Relaxed structures: In5Al

In In5Al, one Al atom in 4 was replaced by Ga or Ge. All runs used one cell of 24 atoms, in which the atoms and the lattice relaxed.

In5Al (Fmmm), relaxed in r2SCAN (doubtful: the k-mesh, or the interpolation on it, may be too coarse):
{"group": "Fmmm", "cell": {"a": 9.623, "b": 10.147, "c": 12.555}, "sites": [["Al", "8f", 0.25, 0.25, 0.25], ["In", "8e", 0.25, 0.25, 0], ["In", "16m", 0, 0.1484, 0.3616], ["In", "16n", 0.1576, 0, 0.1365]]}

In5Al (Fmmm), relaxed in PBEsol (doubtful: the k-mesh, or the interpolation on it, may be too coarse):
{"group": "Fmmm", "cell": {"a": 9.523, "b": 10.093, "c": 12.484}, "sites": [["Al", "8f", 0.25, 0.25, 0.25], ["In", "8e", 0.25, 0.25, 0], ["In", "16m", 0, 0.1481, 0.3619], ["In", "16n", 0.1585, 0, 0.1357]]}

In5Al (Fmmm), relaxed in HSE06 (doubtful: the k-mesh, or the interpolation on it, may be too coarse):
{"group": "Fmmm", "cell": {"a": 9.625, "b": 10.222, "c": 12.652}, "sites": [["Al", "8f", 0.25, 0.25, 0.25], ["In", "8e", 0.25, 0.25, 0], ["In", "16m", 0, 0.1482, 0.3614], ["In", "16n", 0.1588, 0, 0.1361]]}

In5Al (Fmmm), relaxed in HSEsol (doubtful: the k-mesh, or the interpolation on it, may be too coarse):
{"group": "Fmmm", "cell": {"a": 9.5, "b": 10.06, "c": 12.484}, "sites": [["Al", "8f", 0.25, 0.25, 0.25], ["In", "8e", 0.25, 0.25, 0], ["In", "16m", 0, 0.148, 0.3626], ["In", "16n", 0.1581, 0, 0.1358]]}

Ga substituting for Al in In5Al (Fmmm), 1 in 4, relaxed in r2SCAN (doubtful: the k-mesh, or the interpolation on it, may be too coarse):
{"group": "C222", "cell": {"a": 10.196, "b": 12.593, "c": 9.566}, "sites": [["Al", "2b", 0, 0.5, 0], ["Al", "2c", 0, 0.5, 0.5], ["Al", "2d", 0, 0, 0.5], ["Ga", "2a", 0, 0, 0], ["In", "4g", 0, 0.252, 0], ["In", "4h", 0, 0.253, 0.5], ["In", "8l", 0.1006, 0.1146, 0.2508], ["In", "8l", 0.1051, 0.391, 0.25], ["In", "8l", 0.248, 0.1141, 0.5917], ["In", "8l", 0.2495, 0.1148, 0.9087]]}

Ga substituting for Al in In5Al (Fmmm), 1 in 4, relaxed in PBEsol (doubtful: the k-mesh, or the interpolation on it, may be too coarse):
{"group": "C222", "cell": {"a": 10.104, "b": 12.52, "c": 9.493}, "sites": [["Al", "2b", 0, 0.5, 0], ["Al", "2c", 0, 0.5, 0.5], ["Al", "2d", 0, 0, 0.5], ["Ga", "2a", 0, 0, 0], ["In", "4g", 0, 0.2515, 0], ["In", "4h", 0, 0.2521, 0.5], ["In", "8l", 0.1006, 0.1139, 0.2503], ["In", "8l", 0.1037, 0.3899, 0.2499], ["In", "8l", 0.2487, 0.1144, 0.5913], ["In", "8l", 0.2494, 0.1148, 0.9089]]}

Ga substituting for Al in In5Al (Fmmm), 1 in 4, relaxed in HSE06 (doubtful: the k-mesh, or the interpolation on it, may be too coarse):
{"group": "C222", "cell": {"a": 10.242, "b": 12.687, "c": 9.6}, "sites": [["Al", "2b", 0, 0.5, 0], ["Al", "2c", 0, 0.5, 0.5], ["Al", "2d", 0, 0, 0.5], ["Ga", "2a", 0, 0, 0], ["In", "4g", 0, 0.2515, 0], ["In", "4h", 0, 0.2523, 0.5], ["In", "8l", 0.1011, 0.1136, 0.2508], ["In", "8l", 0.1038, 0.3908, 0.2499], ["In", "8l", 0.2485, 0.114, 0.5911], ["In", "8l", 0.2497, 0.1146, 0.9091]]}

Ga substituting for Al in In5Al (Fmmm), 1 in 4, relaxed in HSEsol (doubtful: the k-mesh, or the interpolation on it, may be too coarse):
{"group": "C222", "cell": {"a": 10.071, "b": 12.523, "c": 9.467}, "sites": [["Al", "2b", 0, 0.5, 0], ["Al", "2c", 0, 0.5, 0.5], ["Al", "2d", 0, 0, 0.5], ["Ga", "2a", 0, 0, 0], ["In", "4g", 0, 0.2515, 0], ["In", "4h", 0, 0.2521, 0.5], ["In", "8l", 0.101, 0.1145, 0.2503], ["In", "8l", 0.1037, 0.3892, 0.2499], ["In", "8l", 0.2487, 0.1143, 0.5914], ["In", "8l", 0.2493, 0.1147, 0.9085]]}

Ge substituting for Al in In5Al (Fmmm), 1 in 4, relaxed in r2SCAN (doubtful: the cells may differ in a second way, such as a distortion that only some of them made, so their differences needn't come from the stated change):
{"group": "C222", "cell": {"a": 10.074, "b": 12.154, "c": 10.063}, "sites": [["Al", "2b", 0, 0.5, 0], ["Al", "2c", 0, 0.5, 0.5], ["Al", "2d", 0, 0, 0.5], ["Ge", "2a", 0, 0, 0], ["In", "4g", 0, 0.2517, 0], ["In", "4h", 0, 0.2533, 0.5], ["In", "8l", 0.0957, 0.1151, 0.2528], ["In", "8l", 0.1011, 0.3904, 0.2502], ["In", "8l", 0.2471, 0.1125, 0.5946], ["In", "8l", 0.25, 0.3866, 0.8982]]}

Ge substituting for Al in In5Al (Fmmm), 1 in 4, relaxed in PBEsol (doubtful: the cells may differ in a second way, such as a distortion that only some of them made, so their differences needn't come from the stated change):
{"group": "C222", "cell": {"a": 9.977, "b": 12.094, "c": 9.982}, "sites": [["Al", "2b", 0, 0.5, 0], ["Al", "2c", 0, 0.5, 0.5], ["Al", "2d", 0, 0, 0.5], ["Ge", "2a", 0, 0, 0], ["In", "4g", 0, 0.2514, 0], ["In", "4h", 0, 0.2523, 0.5], ["In", "8l", 0.0955, 0.1143, 0.252], ["In", "8l", 0.1003, 0.389, 0.2503], ["In", "8l", 0.2478, 0.1129, 0.5946], ["In", "8l", 0.2496, 0.1132, 0.8986]]}

Ge substituting for Al in In5Al (Fmmm), 1 in 4, relaxed in HSE06 (doubtful: the cells may differ in a second way, such as a distortion that only some of them made, so their differences needn't come from the stated change):
{"group": "C222", "cell": {"a": 10.109, "b": 12.234, "c": 10.107}, "sites": [["Al", "2b", 0, 0.5, 0], ["Al", "2c", 0, 0.5, 0.5], ["Al", "2d", 0, 0, 0.5], ["Ge", "2a", 0, 0, 0], ["In", "4g", 0, 0.2515, 0], ["In", "4h", 0, 0.2525, 0.5], ["In", "8l", 0.0951, 0.1138, 0.2522], ["In", "8l", 0.1003, 0.3892, 0.2505], ["In", "8l", 0.2475, 0.1126, 0.5938], ["In", "8l", 0.2496, 0.1129, 0.8986]]}

Ge substituting for Al in In5Al (Fmmm), 1 in 4, relaxed in HSEsol (doubtful: the cells may differ in a second way, such as a distortion that only some of them made, so their differences needn't come from the stated change):
{"group": "C222", "cell": {"a": 9.942, "b": 12.135, "c": 9.926}, "sites": [["Al", "2b", 0, 0.5, 0], ["Al", "2c", 0, 0.5, 0.5], ["Al", "2d", 0, 0, 0.5], ["Ge", "2a", 0, 0, 0], ["In", "4g", 0, 0.2517, 0], ["In", "4h", 0, 0.2529, 0.5], ["In", "8l", 0.0945, 0.1146, 0.252], ["In", "8l", 0.1014, 0.3891, 0.2503], ["In", "8l", 0.2471, 0.113, 0.5939], ["In", "8l", 0.2492, 0.1135, 0.8984]]}
